Relaxed structures: Cd3ZnSe4

In Cd3ZnSe4, every Zn atom was replaced by Mg, Sn or Hg. Each began in the structure of Cd3ZnSe4, and the atoms and the lattice relaxed within its symmetry.

Cd3ZnSe4 (I-42m), relaxed in WC (GPAW):
{"group": "I-42m", "cell": {"a": 5.966, "c": 11.905}, "sites": [["Cd", "2a", 0, 0, 0], ["Cd", "4d", 0, 0.5, 0.25], ["Se", "8i", 0.2366, 0.2366, 0.6191], ["Zn", "2b", 0, 0, 0.5]]}

Cd3ZnSe4 (I-42m), relaxed in optPBE-vdW (VASP):
{"group": "I-42m", "cell": {"a": 6.111, "c": 12.191}, "sites": [["Cd", "2a", 0, 0, 0], ["Cd", "4d", 0, 0.5, 0.25], ["Se", "8i", 0.2364, 0.2364, 0.6191], ["Zn", "2b", 0, 0, 0.5]]}

Cd3ZnSe4 (I-42m), relaxed in r2SCAN0 (our DFT code):
{"group": "I-42m", "cell": {"a": 5.999, "c": 11.967}, "sites": [["Cd", "2a", 0, 0, 0], ["Cd", "4d", 0, 0.5, 0.25], ["Se", "8i", 0.2368, 0.2368, 0.6192], ["Zn", "2b", 0, 0, 0.5]]}

Cd3MgSe4 (I-42m), relaxed in HSE06 (our DFT code):
{"group": "I-42m", "cell": {"a": 6.096, "c": 12.187}, "sites": [["Cd", "2a", 0, 0, 0], ["Cd", "4d", 0, 0.5, 0.25], ["Mg", "2b", 0, 0, 0.5], ["Se", "8i", 0.2443, 0.2443, 0.6224]]}

Cd3MgSe4 (I-42m), relaxed in PBEsol (our DFT code):
{"group": "I-42m", "cell": {"a": 6.045, "c": 12.088}, "sites": [["Cd", "2a", 0, 0, 0], ["Cd", "4d", 0, 0.5, 0.25], ["Mg", "2b", 0, 0, 0.5], ["Se", "8i", 0.2456, 0.2456, 0.6229]]}

Cd3MgSe4 (I-42m), relaxed in r2SCAN (our DFT code):
{"group": "I-42m", "cell": {"a": 6.086, "c": 12.166}, "sites": [["Cd", "2a", 0, 0, 0], ["Cd", "4d", 0, 0.5, 0.25], ["Mg", "2b", 0, 0, 0.5], ["Se", "8i", 0.2441, 0.2441, 0.6223]]}

Cd3MgSe4 (I-42m), relaxed in WC (GPAW):
{"group": "I-42m", "cell": {"a": 6.04, "c": 12.079}, "sites": [["Cd", "2a", 0, 0, 0], ["Cd", "4d", 0, 0.5, 0.25], ["Mg", "2b", 0, 0, 0.5], ["Se", "8i", 0.2457, 0.2457, 0.623]]}

Cd3MgSe4 (I-42m), relaxed in r2SCAN0 (our DFT code):
{"group": "I-42m", "cell": {"a": 6.063, "c": 12.121}, "sites": [["Cd", "2a", 0, 0, 0], ["Cd", "4d", 0, 0.5, 0.25], ["Mg", "2b", 0, 0, 0.5], ["Se", "8i", 0.2443, 0.2443, 0.6224]]}

Cd3MgSe4 (I-42m), relaxed in LDA (CP2K):
{"group": "I-42m", "cell": {"a": 6.011, "c": 12.017}, "sites": [["Cd", "2a", 0, 0, 0], ["Cd", "4d", 0, 0.5, 0.25], ["Mg", "2b", 0, 0, 0.5], ["Se", "8i", 0.2463, 0.2463, 0.6233]]}

Cd3SnSe4 (I-42m), relaxed in WC (GPAW):
{"group": "I-42m", "cell": {"a": 6.236, "c": 12.404}, "sites": [["Cd", "2a", 0, 0, 0], ["Cd", "4d", 0, 0.5, 0.25], ["Se", "8i", 0.2343, 0.2343, 0.1321], ["Sn", "2b", 0, 0, 0.5]]}

Cd3SnSe4 (I-42m), relaxed in optPBE-vdW (VASP):
{"group": "I-42m", "cell": {"a": 6.384, "c": 12.701}, "sites": [["Cd", "2a", 0, 0, 0], ["Cd", "4d", 0, 0.5, 0.25], ["Se", "8i", 0.2354, 0.2354, 0.1315], ["Sn", "2b", 0, 0, 0.5]]}

Cd3SnSe4 (I-42m), relaxed in r2SCAN0 (our DFT code):
{"group": "I-42m", "cell": {"a": 6.279, "c": 12.466}, "sites": [["Cd", "2a", 0, 0, 0], ["Cd", "4d", 0, 0.5, 0.25], ["Se", "8i", 0.2335, 0.2335, 0.1324], ["Sn", "2b", 0, 0, 0.5]]}

Cd3HgSe4 (I-42m), relaxed in HSE06 (our DFT code):
{"group": "I-42m", "cell": {"a": 6.152, "c": 12.306}, "sites": [["Cd", "2a", 0, 0, 0], ["Cd", "4d", 0, 0.5, 0.25], ["Hg", "2b", 0, 0, 0.5], ["Se", "8i", 0.2489, 0.2489, 0.1255]]}

Cd3HgSe4 (I-42m), relaxed in PBEsol (our DFT code):
{"group": "I-42m", "cell": {"a": 6.094, "c": 12.192}, "sites": [["Cd", "2a", 0, 0, 0], ["Cd", "4d", 0, 0.5, 0.25], ["Hg", "2b", 0, 0, 0.5], ["Se", "8i", 0.2484, 0.2484, 0.1258]]}

Cd3HgSe4 (I-42m), relaxed in r2SCAN (our DFT code):
{"group": "I-42m", "cell": {"a": 6.145, "c": 12.293}, "sites": [["Cd", "2a", 0, 0, 0], ["Cd", "4d", 0, 0.5, 0.25], ["Hg", "2b", 0, 0, 0.5], ["Se", "8i", 0.2483, 0.2483, 0.1258]]}

Cd3HgSe4 (I-42m), relaxed in WC (GPAW):
{"group": "I-42m", "cell": {"a": 6.095, "c": 12.193}, "sites": [["Cd", "2a", 0, 0, 0], ["Cd", "4d", 0, 0.5, 0.25], ["Hg", "2b", 0, 0, 0.5], ["Se", "8i", 0.2477, 0.2477, 0.1261]]}

Cd3HgSe4 (I-42m), relaxed in r2SCAN0 (our DFT code):
{"group": "I-42m", "cell": {"a": 6.116, "c": 12.233}, "sites": [["Cd", "2a", 0, 0, 0], ["Cd", "4d", 0, 0.5, 0.25], ["Hg", "2b", 0, 0, 0.5], ["Se", "8i", 0.249, 0.249, 0.1255]]}

Cd3HgSe4 (I-42m), relaxed in LDA (CP2K):
{"group": "I-42m", "cell": {"a": 6.05, "c": 12.102}, "sites": [["Cd", "2a", 0, 0, 0], ["Cd", "4d", 0, 0.5, 0.25], ["Hg", "2b", 0, 0, 0.5], ["Se", "8i", 0.2487, 0.2487, 0.1256]]}

Cd3SnSe4 (I-42m), held on the lattice of Cd3ZnSe4, relaxed in HSE06 (our DFT code):
{"group": "I-42m", "cell": {"a": 6.034, "c": 12.042}, "sites": [["Cd", "2a", 0, 0, 0], ["Cd", "4d", 0, 0.5, 0.25], ["Se", "8i", 0.2337, 0.2337, 0.1324], ["Sn", "2b", 0, 0, 0.5]]}

Cd3SnSe4 (I-42m), held on the lattice of Cd3ZnSe4, relaxed in PBEsol (our DFT code):
{"group": "I-42m", "cell": {"a": 5.97, "c": 11.914}, "sites": [["Cd", "2a", 0, 0, 0], ["Cd", "4d", 0, 0.5, 0.25], ["Se", "8i", 0.2338, 0.2338, 0.1324], ["Sn", "2b", 0, 0, 0.5]]}

Cd3SnSe4 (I-42m), held on the lattice of Cd3ZnSe4, relaxed in r2SCAN (our DFT code):
{"group": "I-42m", "cell": {"a": 6.018, "c": 12.002}, "sites": [["Cd", "2a", 0, 0, 0], ["Cd", "4d", 0, 0.5, 0.25], ["Se", "8i", 0.2337, 0.2337, 0.1324], ["Sn", "2b", 0, 0, 0.5]]}

Cd3SnSe4 (I-42m), held on the lattice of Cd3ZnSe4, relaxed in WC (GPAW):
{"group": "I-42m", "cell": {"a": 5.965, "c": 11.905}, "sites": [["Cd", "2a", 0, 0, 0], ["Cd", "4d", 0, 0.5, 0.25], ["Se", "8i", 0.234, 0.234, 0.1323], ["Sn", "2b", 0, 0, 0.5]]}

Cd3SnSe4 (I-42m), held on the lattice of Cd3ZnSe4, relaxed in r2SCAN0 (our DFT code):
{"group": "I-42m", "cell": {"a": 5.999, "c": 11.967}, "sites": [["Cd", "2a", 0, 0, 0], ["Cd", "4d", 0, 0.5, 0.25], ["Se", "8i", 0.2332, 0.2332, 0.1326], ["Sn", "2b", 0, 0, 0.5]]}

Cd3SnSe4 (I-42m), held on the lattice of Cd3ZnSe4, relaxed in LDA (CP2K):
{"group": "I-42m", "cell": {"a": 5.926, "c": 11.827}, "sites": [["Cd", "2a", 0, 0, 0], ["Cd", "4d", 0, 0.5, 0.25], ["Se", "8i", 0.235, 0.235, 0.1318], ["Sn", "2b", 0, 0, 0.5]]}
